Relaxed structures: Sr2MoRuO6

Films of Sr2MoRuO6 with (100) faces were cut to different thicknesses. Each has the bulk's composition, and bare surfaces. The in-plane lattice was held at the bulk's, and all atoms relaxed.

The (100) surface of Sr2MoRuO6 (I4/m), 5.6 Å film, relaxed in PBE (Quantum ESPRESSO):
20
Lattice="5.5958 0 0 0 7.9835 0 0 0 18.3046" pbc="T T F"
O 1.607 3.992 6.491
O 4.457 3.992 6.951
O 4.548 0 7.054
Sr 0.16 2.016 7.59
Sr 0.16 5.968 7.59
Mo 2.839 3.992 7.757
Ru 2.969 0 8.006
O 2.925 2.055 8.044
O 2.925 5.928 8.044
O 1.299 0 9.048
O 1.499 3.992 9.257
O 5.469 1.937 10.261
Ru 5.425 3.992 10.299
O 5.469 6.047 10.261
Mo 5.554 0 10.548
Sr 2.638 1.976 10.715
Sr 2.638 6.007 10.715
O 3.846 3.992 11.25
O 3.937 0 11.353
O 1.191 0 11.814

The (100) surface of Sr2MoRuO6 (I4/m), 8.4 Å film, relaxed in PBE (Quantum ESPRESSO):
30
Lattice="5.5958 0 0 0 7.9835 0 0 0 21.1082" pbc="T T F"
O 4.547 0 6.581
O 1.559 3.992 6.623
Sr 0.122 1.89 7.604
Sr 0.122 6.094 7.604
Ru 3.038 0 7.74
O 2.95 2.06 7.847
O 2.95 5.923 7.847
Mo 2.769 3.992 7.956
O 4.69 3.992 8.53
O 1.178 0 8.972
O 3.969 0 9.475
O 1.782 3.992 9.529
Mo 0 0 10.554
O 0 1.944 10.554
Sr 2.798 1.864 10.554
Ru 0 3.992 10.554
O 0 6.039 10.554
Sr 2.798 6.119 10.554
O 1.627 0 11.633
O 3.814 3.992 11.58
O 4.418 0 12.136
O 0.906 3.992 12.578
Mo 2.827 3.992 13.152
O 2.646 2.06 13.261
O 2.646 5.923 13.261
Ru 2.558 0 13.369
Sr 5.474 1.89 13.504
Sr 5.474 6.094 13.504
O 1.049 0 14.527
O 4.037 3.992 14.485

The (100) surface of Sr2MoRuO6 (I4/m), 11.2 Å film, relaxed in PBE (Quantum ESPRESSO):
40
Lattice="5.5958 0 0 0 7.9835 0 0 0 23.9118" pbc="T T F"
O 4.574 0 6.641
O 1.672 3.992 6.551
Sr 0.201 1.892 7.593
Sr 0.201 6.091 7.593
Ru 3.083 0 7.815
O 2.99 2.057 7.881
Mo 2.835 3.992 7.922
O 2.99 5.927 7.881
O 4.752 3.992 8.421
O 1.195 0 9.03
O 1.805 3.992 9.457
O 3.963 0 9.576
O 0.021 1.946 10.536
Ru 0.006 3.992 10.463
O 0.021 6.038 10.536
Mo 0.031 0 10.581
Sr 2.807 1.935 10.643
Sr 2.807 6.048 10.643
O 3.928 3.992 11.686
O 1.608 0 11.763
O 1.19 3.992 12.149
O 4.466 0 12.226
Sr 5.587 2.056 13.269
Mo 2.767 3.992 13.331
Sr 5.587 5.927 13.269
Ru 2.791 0 13.449
O 2.777 2.046 13.376
O 2.777 5.938 13.376
O 4.43 3.992 14.336
O 0.993 0 14.455
O 1.603 3.992 14.882
O 3.641 0 15.491
Mo 5.559 0 15.989
O 5.404 1.935 16.03
O 5.404 6.049 16.03
Ru 5.31 3.992 16.097
Sr 2.597 2.099 16.319
Sr 2.597 5.884 16.319
O 3.82 3.992 17.27
O 1.126 0 17.361
